Monoclinic K3In2GaO6 from first principles

This crystal was modelled from AgInO2 (R-3m) by replacing 33.3% of the In by Ga in an ordered pattern, then replacing Ag by K.

How was it computed?
Structure relaxed by r2SCAN in our DFT code. Also run on that structure: the hybrid HSE06 (VASP). Relaxed separately: PBEsol (our DFT code).

Computing times, on virtual CPUs of a shared AMD EPYC server
Method | k-points | One run
r2SCAN (our DFT code) | 7×7×6 | 2.4 min on 1 CPU
PBEsol (our DFT code) | 7×7×6 | 74 s on 1 CPU
r2SCAN (our DFT code, second run) | 7×7×6 | 89 s on 4 CPUs
DD-r2SCANH+SOC (our DFT code) | 4×4×3 | 3.8 min on 6 CPUs
HSE06 (VASP) | 4×4×3 | not given
HSE06+BSE (VASP) | 5×5×4 | not given
One run is the wall time to compute the 12-atom cell from scratch, at fixed geometry with those k-points, plus any analysis of its bands, orbitals and charges, which differs between methods. One run of DD-r2SCANH+SOC (our DFT code) leaves out the run for its permittivity. The time of a method with +BSE in its name includes its semilocal bands and screening, but not the run whose gap it borrows.

The cell's proportions changed by 82% as it relaxed.

What does the calculation predict?
Property | r2SCAN | HSE06 | PBEsol
Band gap (eV) | 3.04 | 3.95 | 2.41
Formation energy (eV/atom) | −1.826 | n/a | −1.673
Volume per atom (Å³) | 13.67 | n/a | 13.60
Bulk modulus (GPa) | n/a | n/a | 103
Harmonic-mean electron mass (m_e) | 0.325 | n/a | 0.303
Shear modulus (GPa) | n/a | n/a | 54

In r2SCAN the gap is indirect; the valence edge is mainly O p. The hybrid DD-r2SCANH+SOC in our DFT code disagrees on the band gap, giving 5.29 eV. Excitons were added by the Bethe-Salpeter equation (HSE06+BSE, in VASP), on r2SCAN bands moved rigidly to the gap of HSE06. The equation's k-mesh and limited bands can put its refractive index 5% off, or 10% near the absorption edge. HSE06's gap is often 1 to 3 eV too narrow in a wide-gap crystal, and about 1 eV in a thin film, which puts the excitons too low by as much, and an index up to 15% too high. In HSE06+BSE, the mean refractive index at 589 nm is 2.01.

What is known of its stability?
At 0 K, r2SCAN finds no imaginary vibration at the zone centre.

Where are the atoms?
The crystal is monoclinic (C2/m). Its primitive cell in extended XYZ format, in Å:
12
Lattice="-4.6296 -2.6729 1.6122 4.732 -2.8503 -0.8061 -0.0253 -0.0146 6.3555" pbc="T T T"
O -2.57 -3.235 3.187
O -1.15 -0.664 2.425
O 0.646 -3.458 2.38
O -3.505 -2.024 5.542
O 2.647 -2.303 3.975
O -0.569 -2.079 4.781
K 0 0 0
K 1.608 -2.785 0
K -1.505 -2.738 0.806
Ga -2.327 -1.344 3.984
In -0.716 -4.135 3.984
In 0.793 -1.402 3.178